Computed properties of Ca2RuTaO6 (P4/mmm)

Ca2RuTaO6 was modelled from Sr2RuNbO6 (P4/mmm; itself made from SrRuO3 by substitution) by replacing Nb by Ta, then replacing Sr by Ca.

How was it computed?
Structure relaxed by PBEsol in the program VASP. Relaxed separately: the machine-learned potential MACE-MPA-0.

Computing times, on virtual CPUs of a shared server
Method | k-points | One run
PBEsol (VASP) | 8×8×4 | 3.7 min on 2 CPUs
MACE-MPA-0 | n/a | under 1 s on 1 CPU
One run is the wall time to compute the 10-atom cell from scratch, at fixed geometry with those k-points, plus any analysis of its bands, orbitals and charges, which differs between methods.

A machine-learned potential finds that this structure, once disturbed, distorts and gains at least 98 meV per atom. The density of states is a broadened average over interpolated bands, and can be 20% or more from the value at the Fermi level itself. PBEsol often misses the gap of magnetic compounds like this one. The spins were started parallel, and another order may lie lower.

What does the calculation predict?
Formation energy (eV/atom): PBEsol gives −2.472, MACE-MPA-0 gives −2.501
Spin moment per atom (μB): PBEsol gives 0.10
Volume per atom (Å³): PBEsol gives 12.23, MACE-MPA-0 gives 12.77
Density of states at E_F (states/eV per atom): PBEsol gives 0.28

It has no band gap in PBEsol, and the states at the Fermi level are mainly Ru d and O p.

What is known of its stability?
At 0 K, MACE-MPA-0 finds it unstable, with imaginary vibration at the zone centre (down to 104i cm⁻¹).

Where are the atoms?
data_Ca2RuTaO6
_symmetry_space_group_name_H-M 'P4/mmm'
_symmetry_Int_Tables_number 123
_cell_length_a 3.943
_cell_length_b 3.943
_cell_length_c 7.863
_cell_angle_alpha 90
_cell_angle_beta 90
_cell_angle_gamma 90
loop_
_atom_site_label
_atom_site_fract_x
_atom_site_fract_y
_atom_site_fract_z
O1 0 0 0.2528
O2 0 0.5 0
O3 0 0.5 0.5
Ca1 0.5 0.5 0.2092
Ta1 0 0 0.5
Ru1 0 0 0